Relaxed structures: GeC

In GeC, every Ge atom was replaced by Si or Sn. Each began in the structure of GeC, and the atoms and the lattice relaxed within its symmetry.

SiC (F-43m), held on the lattice of GeC, relaxed in PBE (VASP):
{"group": "F-43m", "cell": {"a": 4.606}, "sites": [["C", "4d", 0.25, 0.25, 0.75], ["Si", "4a", 0, 0, 0]]}
